Relaxed structures: SiC

In strained SiC, one Si atom in 16 was replaced by In, Sb or Bi. All runs used one cell of 32 atoms, in which the atoms and the lattice normal to the strained plane relaxed.

SiC (I-4m2), under +0.5% of biaxial strain in the (001) plane, relaxed in PBE (GPAW):
{"group": "I-4m2", "cell": {"a": 3.112, "c": 4.38}, "sites": [["C", "2a", 0, 0, 0], ["Si", "2d", 0, 0.5, 0.75]]}

In substituting for Si in SiC (I-4m2), under +0.5% of biaxial strain in the (001) plane, 1 in 16, spin-polarized, relaxed in PBE (GPAW):
{"group": "I-42m", "cell": {"a": 8.803, "c": 8.92}, "sites": [["C", "8i", 0.1229, 0.1229, 0.3746], ["C", "8i", 0.1401, 0.1401, 0.8595], ["C", "16j", 0.1226, 0.3745, 0.1227], ["In", "2a", 0, 0, 0], ["Si", "2b", 0, 0, 0.5], ["Si", "4c", 0, 0.5, 0], ["Si", "8i", 0.2478, 0.2478, 0.4988], ["Si", "16j", 0.0016, 0.2527, 0.7473]]}

Sb substituting for Si in SiC (I-4m2), under +0.5% of biaxial strain in the (001) plane, 1 in 16, relaxed in PBE (GPAW):
{"group": "I-42m", "cell": {"a": 8.803, "c": 8.907}, "sites": [["C", "8i", 0.1234, 0.1234, 0.3746], ["C", "8i", 0.1361, 0.1361, 0.8638], ["C", "16j", 0.1234, 0.3745, 0.1235], ["Sb", "2a", 0, 0, 0], ["Si", "2b", 0, 0, 0.5], ["Si", "4c", 0, 0.5, 0], ["Si", "8i", 0.2462, 0.2462, 0.5003], ["Si", "16j", 0.0003, 0.2537, 0.2539]]}

Bi substituting for Si in SiC (I-4m2), under +0.5% of biaxial strain in the (001) plane, 1 in 16, relaxed in PBE (GPAW):
{"group": "I-42m", "cell": {"a": 8.803, "c": 8.959}, "sites": [["Bi", "2a", 0, 0, 0], ["C", "8i", 0.1226, 0.1226, 0.3744], ["C", "8i", 0.1413, 0.1413, 0.8586], ["C", "16j", 0.1225, 0.3742, 0.1227], ["Si", "2b", 0, 0, 0.5], ["Si", "4c", 0, 0.5, 0], ["Si", "8i", 0.2451, 0.2451, 0.4998], ["Si", "16j", 0.0002, 0.2548, 0.745]]}
